Computed properties of TiV2MoN4 (P-6m2)

This crystal was modelled from TiW2MoN4 (P-6m2; itself made from MoN by substitution) by replacing W by V.

PBEsol: plane-wave DFT (our DFT code), gave the structure
SevenNet-l3i5: machine-learned potential, relaxed for itself
rVV10: plane-wave DFT (VASP), relaxed for itself

Computing times, on virtual CPUs of a shared Intel Xeon (Granite Rapids) server
Method | k-points | One run
PBEsol (our DFT code) | 16×16×4 | 72 s on 1 CPU
rVV10 (VASP) | 16×16×4 | not given
r2SCAN (our DFT code) | 16×16×4 | 2.4 min on 1 CPU
SevenNet-l3i5 | n/a | under 1 s on 1 CPU
One run is the wall time to compute the 8-atom cell from scratch, at fixed geometry with those k-points, plus any analysis of its bands, orbitals and charges, which differs between methods.

The resistivity is only the part that phonons cause in a perfect, ordered crystal, by the Boltzmann equation with harmonic phonons and no thermal expansion. In tests, half of 39 compounds measured 1.2 to 2 times PBEsol's, in part from their defects. A third measured more, carbides often several times as much, and a few somewhat less. With a mean free path under about 3 nm a real metal's resistivity begins to saturate. That is left out, and may be why PBEsol puts titanium's and vanadium's about 25% high. The mean over directions is the inverse of the mean conductivity, and is near a polycrystal's value.

The crystal is hexagonal (P-6m2). Its primitive cell in extended XYZ format, in Å:
8
Lattice="2.797 0 0 -1.3985 2.4223 0 0 0 10.7141" pbc="T T T"
N 0 1.615 1.381
N 1.398 0.807 3.973
N 1.398 0.807 6.742
N 0 1.615 9.333
Ti 0 0 0
Mo 0 0 5.357
V 0 0 2.641
V 0 0 8.074

At 0 K, PBEsol finds no imaginary vibration in a supercell of 144 atoms.

Property | PBEsol | SevenNet-l3i5 | rVV10
Formation energy (eV/atom) | −1.173 | −1.050 | −1.033
Volume per atom (Å³) | 9.07 | 9.47 | 9.59
Resistivity from phonons at 300 K (mean over directions), in μΩ cm | 67.1 | n/a | n/a
Bulk modulus (GPa) | 337 | 295 | n/a

It has no band gap in PBEsol, and the states at the Fermi level are mainly V d and Ti d.